Computed properties of CuCdO2 (P4/nmm)

CuCdO2 was built from SnZnO2 (P4/nmm; itself made from SnO by substitution) by replacing Sn by Ge, then replacing Ge by Cu, then replacing Zn by Cd.

PBEsol: plane-wave DFT (VASP), gave the structure

Computing times, on virtual CPUs of a shared server
Method | k-points | One run
PBEsol (VASP) | 9×9×5 | 2.5 min on 2 CPUs
SCAN (VASP) | 9×9×5 | 5.6 min on 6 CPUs
One run is the wall time to compute the 8-atom cell from scratch, at fixed geometry with those k-points, plus any analysis of its bands, orbitals and charges, which differs between methods.

A machine-learned potential finds that this structure, once disturbed, distorts and gains at least 111 meV per atom. The density of states is a broadened average over interpolated bands, and can be 20% or more from the value at the Fermi level itself.

The crystal is tetragonal (P4/nmm). Its primitive cell in extended XYZ format, in Å:
8
Lattice="3.9758 0 0 0 3.9758 0 0 0 6.907" pbc="T T T"
O 1.988 1.988 0
O 0 0 0
O 1.988 1.988 3.453
O 0 0 3.453
Cd 0 1.988 6.032
Cd 1.988 0 0.875
Cu 1.988 0 3.589
Cu 0 1.988 3.317

Property | PBEsol
Formation energy (eV/atom) | −0.562
Volume per atom (Å³) | 13.65
Density of states within 0.4 eV of E_F (states/eV per atom) | 0.42

It has no band gap in PBEsol, and the states at the Fermi level are mainly O p and Cu d. The machine-learned potential SevenNet-0 has no result, as it relaxes the parent to another structure.